Relaxed structures: Zr3Sn

In Zr3Sn, every Sn atom was replaced by Al or Sb. Each began in the structure of Zr3Sn, and the atoms and the lattice relaxed within its symmetry.

Zr3Sn (Pmmn), relaxed in r2SCAN+D3(BJ):
{"group": "Pmmn", "origin": 2, "cell": {"a": 5.113, "b": 6.078, "c": 5.675}, "sites": [["Sn", "2b", 0.25, 0.75, 0.1642], ["Zr", "2a", 0.25, 0.25, 0.1346], ["Zr", "4e", 0.25, 0.0005, 0.6479]]}

Zr3Al (Pmmn), relaxed in r2SCAN:
{"group": "Pmmn", "origin": 2, "cell": {"a": 5.079, "b": 6.04, "c": 5.54}, "sites": [["Al", "2b", 0.25, 0.75, 0.1703], ["Zr", "2a", 0.25, 0.25, 0.1341], ["Zr", "4e", 0.25, 0.0013, 0.6611]]}

Zr3Al (Pmmn), relaxed in PBEsol:
{"group": "Pmmn", "origin": 2, "cell": {"a": 5.041, "b": 5.989, "c": 5.432}, "sites": [["Al", "2b", 0.25, 0.75, 0.1708], ["Zr", "2a", 0.25, 0.25, 0.1365], ["Zr", "4e", 0.25, 0.0004, 0.6627]]}

Zr3Al (Pmmn), relaxed in r2SCAN+D3(BJ):
{"group": "Pmmn", "origin": 2, "cell": {"a": 5.054, "b": 6.006, "c": 5.498}, "sites": [["Al", "2b", 0.25, 0.75, 0.1707], ["Zr", "2a", 0.25, 0.25, 0.1341], ["Zr", "4e", 0.25, 0.0012, 0.6618]]}

Zr3Sb (Pmmn), unstable to distortion according to a learned potential, relaxed in PBEsol:
{"group": "Pmmn", "origin": 2, "cell": {"a": 5.084, "b": 6.005, "c": 5.611}, "sites": [["Sb", "2b", 0.25, 0.75, 0.1613], ["Zr", "2a", 0.25, 0.25, 0.1373], ["Zr", "4e", 0.25, 0.5014, 0.6465]]}

Zr3Sb (Pmmn), unstable to distortion according to a learned potential, relaxed in r2SCAN+D3(BJ):
{"group": "Pmmn", "origin": 2, "cell": {"a": 5.113, "b": 6.034, "c": 5.64}, "sites": [["Sb", "2b", 0.25, 0.75, 0.1604], ["Zr", "2a", 0.25, 0.25, 0.1369], ["Zr", "4e", 0.25, 0.501, 0.6456]]}

Zr3Al (Pmmn), held on the lattice of Zr3Sn, relaxed in r2SCAN:
{"group": "Pmmn", "origin": 2, "cell": {"a": 5.141, "b": 6.11, "c": 5.71}, "sites": [["Al", "2b", 0.25, 0.75, 0.1695], ["Zr", "2a", 0.25, 0.25, 0.1336], ["Zr", "4e", 0.25, 0.0022, 0.6577]]}

Zr3Al (Pmmn), held on the lattice of Zr3Sn, relaxed in PBEsol:
{"group": "Pmmn", "origin": 2, "cell": {"a": 5.089, "b": 6.036, "c": 5.642}, "sites": [["Al", "2b", 0.25, 0.75, 0.1698], ["Zr", "2a", 0.25, 0.25, 0.1348], ["Zr", "4e", 0.25, 0.0013, 0.6583]]}

Zr3Al (Pmmn), held on the lattice of Zr3Sn, relaxed in r2SCAN+D3(BJ):
{"group": "Pmmn", "origin": 2, "cell": {"a": 5.113, "b": 6.078, "c": 5.675}, "sites": [["Al", "2b", 0.25, 0.75, 0.1699], ["Zr", "2a", 0.25, 0.25, 0.1337], ["Zr", "4e", 0.25, 0.002, 0.6587]]}
